Relaxed structures: Rh2AlSi2

In Rh2AlSi2, a fraction x of the Al atoms was replaced by Ga. Every composition used one cell of 10 atoms with 2 of these sites, and the atoms and the lattice relaxed.

Rh2AlSi2 (C2/m), relaxed in r2SCAN:
{"group": "C2/m", "cell": {"a": 7.114, "b": 4.108, "c": 4.914, "beta": 90.07}, "sites": [["Al", "2a", 0, 0, 0], ["Rh", "4i", 0.1668, 0.5, 0.1703], ["Si", "4i", 0.1665, 0.5, 0.6519]]}

Rh2AlSi2 (C2/m), relaxed in PBEsol:
{"group": "C2/m", "cell": {"a": 7.121, "b": 4.112, "c": 4.894, "beta": 90.05}, "sites": [["Al", "2a", 0, 0, 0], ["Rh", "4i", 0.1668, 0.5, 0.1681], ["Si", "4i", 0.1666, 0.5, 0.652]]}

Rh2AlSi2 (C2/m), relaxed in HSE06:
{"group": "C2/m", "cell": {"a": 7.098, "b": 4.099, "c": 4.887, "beta": 90.09}, "sites": [["Al", "2a", 0, 0, 0], ["Rh", "4i", 0.1669, 0.5, 0.1693], ["Si", "4i", 0.1665, 0.5, 0.6514]]}

Rh4AlGaSi4 (C2/m), relaxed in PBEsol:
{"group": "C2/m", "cell": {"a": 12.12, "b": 4.118, "c": 7.135, "beta": 125.98}, "sites": [["Al", "2d", 0, 0.5, 0.5], ["Ga", "2a", 0, 0, 0], ["Rh", "4i", 0.0841, 0, 0.4179], ["Rh", "4i", 0.0842, 0.5, 0.9163], ["Si", "4i", 0.1744, 0, 0.8384], ["Si", "4i", 0.1746, 0.5, 0.3437]]}

Rh4AlGaSi4 (C2/m), relaxed in HSE06:
{"group": "C2/m", "cell": {"a": 12.087, "b": 4.12, "c": 7.143, "beta": 126.14}, "sites": [["Al", "2d", 0, 0.5, 0.5], ["Ga", "2a", 0, 0, 0], ["Rh", "4i", 0.0838, 0.5, 0.9151], ["Rh", "4i", 0.0845, 0, 0.4192], ["Si", "4i", 0.1746, 0.5, 0.344], ["Si", "4i", 0.1747, 0, 0.8386]]}

Rh2GaSi2 (C2/m), relaxed in r2SCAN:
{"group": "C2/m", "cell": {"a": 7.136, "b": 4.121, "c": 4.948, "beta": 90.02}, "sites": [["Ga", "2a", 0, 0, 0], ["Rh", "4i", 0.1668, 0.5, 0.1718], ["Si", "4i", 0.1667, 0.5, 0.6494]]}

Rh2GaSi2 (C2/m), relaxed in PBEsol:
{"group": "C2/m", "cell": {"a": 7.134, "b": 4.12, "c": 4.927, "beta": 90.05}, "sites": [["Ga", "2a", 0, 0, 0], ["Rh", "4i", 0.167, 0.5, 0.1699], ["Si", "4i", 0.1666, 0.5, 0.6501]]}

Rh2GaSi2 (C2/m), relaxed in HSE06:
{"group": "C2/m", "cell": {"a": 7.151, "b": 4.129, "c": 4.895, "beta": 90.08}, "sites": [["Ga", "2a", 0, 0, 0], ["Rh", "4i", 0.167, 0.5, 0.1695], ["Si", "4i", 0.1666, 0.5, 0.6499]]}
